Tetragonal NbTaMo2 from first principles

This crystal was modelled from TiTaMo2 (P4/mmm; itself made from Ta by substitution) by replacing Ti by Nb.

PBEsol: plane-wave DFT (VASP), gave the structure
PET-OMAD-S: machine-learned potential, relaxed for itself

Computing times, on virtual CPUs of a shared server
Method | k-points | One run
PBEsol (VASP) | 13×13×6 | 1.9 min on 1 CPU
PET-OMAD-S | n/a | under 1 s on 1 CPU
One run is the wall time to compute the 4-atom cell from scratch, at fixed geometry with those k-points, plus any analysis of its bands, orbitals and charges, which differs between methods.

The plasma energy is the unscreened one, from the bands' slopes on the Fermi surface, which was sampled on a fine grid of its own, and not on the k-mesh. It is not the plasmon's energy, which is shifted by transitions between bands. Among metals that have been measured, Drude fits to optical data mostly come within 10% of such values for simple and noble metals. They are up to about 40% lower for transition metals and their compounds, and lower still for strongly correlated ones. The mean over directions is a root mean square. Spin-orbit coupling can matter with Ta: in tests on metals with 5d elements, it lowered the plasma energy by 5% typically and 17% at most. The product ρλ of resistivity and mean free path follows from the Fermi surface alone, which was sampled on a fine grid of its own, and not on the k-mesh. It assumes one mean free path λ for all electrons, and gives neither ρ nor λ by itself. The smaller it is, the less resistivity a thin film's or wire's surfaces add. As a guide to real films it is rough: among metals that have been measured, fits to resistivity against thickness match it for some, and are larger for most, at times tenfold. The mean over directions is a harmonic one. Spin-orbit coupling can matter with Ta: in tests on W and Pt, it raised ρλ by 10 to 25%.

Tetragonal, P4/mmm (No. 123), with a = 3.196 Å, c = 6.385 Å
Nb 1b (0, 0, 1/2)
Mo 2h (1/2, 1/2, 0.251)
Ta 1a (0, 0, 0)

At 0 K, PBEsol finds no imaginary vibration at the zone centre.

Property | PBEsol | PET-OMAD-S
Formation energy (eV/atom) | −0.161 | −0.140
Volume per atom (Å³) | 16.30 | 16.30
Drude plasma energy (mean over directions), in eV | 8.12 | n/a
Resistivity times mean free path, ρλ (mean over directions), in 10⁻¹⁶ Ω m² | 6.60 | n/a

It has no band gap in PBEsol.